Relaxed structures: Al

In pure Al, a fraction x of the Al atoms was replaced by Zn. Every composition used one cell of 8 atoms, and the atoms and the lattice relaxed.

AlZn (Pmma), relaxed in PBEsol (GPAW) (doubtful: the result may have an error that comes from the set-up or the analysis):
{"group": "Pmma", "cell": {"a": 4.622, "b": 2.829, "c": 4.73}, "sites": [["Al", "2e", 0.25, 0, 0.6729], ["Zn", "2f", 0.25, 0.5, 0.1703]]}
